Relaxed structures: La2Rh4AlGe3

One point defect at a time was put into La2Rh4AlGe3: Al vacancy; Al-on-La antisite. The perfect cell has 40 atoms. Its lattice was held, and the atoms relaxed.

La2Rh4AlGe3 (P-4m2), relaxed in r2SCAN:
{"group": "P-4m2", "cell": {"a": 4.238, "c": 10.343}, "sites": [["Al", "1c", 0.5, 0.5, 0.5], ["Ge", "1d", 0, 0, 0.5], ["Ge", "2g", 0, 0.5, 0.8737], ["La", "2g", 0, 0.5, 0.2525], ["Rh", "1a", 0, 0, 0], ["Rh", "1b", 0.5, 0.5, 0], ["Rh", "2g", 0, 0.5, 0.6317]]}

La2Rh4AlGe3 (P-4m2), relaxed in PBEsol:
{"group": "P-4m2", "cell": {"a": 4.202, "c": 10.288}, "sites": [["Al", "1c", 0.5, 0.5, 0.5], ["Ge", "1d", 0, 0, 0.5], ["Ge", "2g", 0, 0.5, 0.8726], ["La", "2g", 0, 0.5, 0.2518], ["Rh", "1a", 0, 0, 0], ["Rh", "1b", 0.5, 0.5, 0], ["Rh", "2g", 0, 0.5, 0.6322]]}

A neutral Al vacancy in La2Rh4AlGe3 (P-4m2), 40-atom cell, relaxed in r2SCAN:
{"group": "I-4m2", "cell": {"a": 8.477, "c": 20.686}, "sites": [["Al", "2d", 0, 0.5, 0.75], ["Al", "4e", 0, 0, 0.2473], ["Ge", "8h", 0.2496, 0.2504, 0.75], ["Ge", "8i", 0, 0.2487, 0.5634], ["Ge", "8i", 0, 0.2511, 0.0639], ["La", "8i", 0, 0.248, 0.8746], ["La", "8i", 0, 0.2547, 0.3712], ["Rh", "2a", 0, 0, 0], ["Rh", "2b", 0, 0, 0.5], ["Rh", "4f", 0, 0.5, 0.5002], ["Rh", "8g", 0.2497, 0.2497, 0], ["Rh", "8i", 0, 0.2485, 0.6853], ["Rh", "8i", 0, 0.2571, 0.1872]]}

A neutral Al vacancy in La2Rh4AlGe3 (P-4m2), 40-atom cell, relaxed in PBEsol:
{"group": "I-4m2", "cell": {"a": 8.404, "c": 20.576}, "sites": [["Al", "2d", 0, 0.5, 0.75], ["Al", "4e", 0, 0, 0.2455], ["Ge", "8h", 0.2491, 0.2509, 0.75], ["Ge", "8i", 0, 0.2495, 0.5638], ["Ge", "8i", 0, 0.2499, 0.0652], ["La", "8i", 0, 0.2485, 0.8749], ["La", "8i", 0, 0.2539, 0.3723], ["Rh", "2a", 0, 0, 0], ["Rh", "2b", 0, 0, 0.5], ["Rh", "4f", 0, 0.5, 0.0001], ["Rh", "8g", 0.2495, 0.2495, 0], ["Rh", "8i", 0, 0.2475, 0.6854], ["Rh", "8i", 0, 0.2663, 0.1882]]}

A neutral Al-on-La antisite in La2Rh4AlGe3 (P-4m2), 40-atom cell, relaxed in r2SCAN:
40
Lattice="0 8.4765 0 -8.4765 0 0 4.2383 4.2383 10.3431" pbc="T T T"
Rh -4.238 0.013 0.016
Rh -4.238 4.226 0.016
Rh -6.374 6.357 0.008
Rh -2.103 6.357 0.008
Ge -6.372 4.208 1.265
Ge -2.104 4.208 1.265
Ge -6.372 8.507 1.265
Ge -2.104 8.507 1.265
La -4.238 2.119 2.591
La -4.238 6.357 2.588
La 0 6.357 2.559
Al 0 2.119 3.364
Rh -6.57 4.084 3.735
Rh -1.907 4.084 3.735
Rh -6.57 8.63 3.735
Rh -1.907 8.63 3.735
Ge -4.238 4.233 5.048
Ge -4.238 8.482 5.048
Al -6.37 6.357 5.067
Al -2.106 6.357 5.067
Al -2.085 10.596 5.245
Al 2.085 10.596 5.245
Ge 0 4.215 5.328
Ge 0 8.5 5.328
Rh -4.238 6.357 6.398
Rh 0 6.357 6.52
Rh -4.238 10.596 6.466
Rh 0 10.596 6.687
La -2.135 4.25 7.732
La 2.135 4.25 7.732
La -2.135 8.465 7.732
La 2.135 8.465 7.732
Ge -4.238 6.357 8.969
Ge 0 6.357 9.034
Ge -4.238 10.596 9.01
Ge 0 10.596 9.118
Rh -4.238 4.25 10.311
Rh -2.134 6.357 10.292
Rh 2.134 6.357 10.292
Rh -4.238 8.465 10.311

A neutral Al-on-La antisite in La2Rh4AlGe3 (P-4m2), 40-atom cell, relaxed in PBEsol:
40
Lattice="0 8.4042 0 -8.4042 0 0 4.2021 4.2021 10.288" pbc="T T T"
Rh -4.202 0.022 0.028
Rh -4.202 4.18 0.028
Rh -6.331 6.303 0.02
Rh -2.073 6.303 0.02
Ge -6.318 4.171 1.28
Ge -2.086 4.171 1.28
Ge -6.318 8.435 1.28
Ge -2.086 8.435 1.28
La 0 6.303 2.543
La -4.202 2.101 2.581
La -4.202 6.303 2.569
Al 0 2.101 3.093
Rh -6.519 4.049 3.721
Rh -1.886 4.049 3.721
Rh -6.519 8.557 3.721
Rh -1.886 8.557 3.721
Ge -4.202 4.195 5.013
Al -6.323 6.303 5.036
Al -2.081 6.303 5.036
Ge -4.202 8.411 5.013
Al -2.035 10.505 5.224
Al 2.035 10.505 5.224
Ge 0 4.158 5.314
Ge 0 8.449 5.314
Rh -4.202 6.303 6.364
Rh -4.202 10.505 6.425
Rh 0 6.303 6.488
Rh 0 10.505 6.709
La -2.115 4.214 7.699
La 2.115 4.214 7.699
La -2.115 8.393 7.699
La 2.115 8.393 7.699
Ge -4.202 6.303 8.899
Ge -4.202 10.505 8.945
Ge 0 6.303 8.976
Ge 0 10.505 9.102
Rh -2.121 6.303 10.242
Rh 2.121 6.303 10.242
Rh -4.202 4.219 10.258
Rh -4.202 8.387 10.258
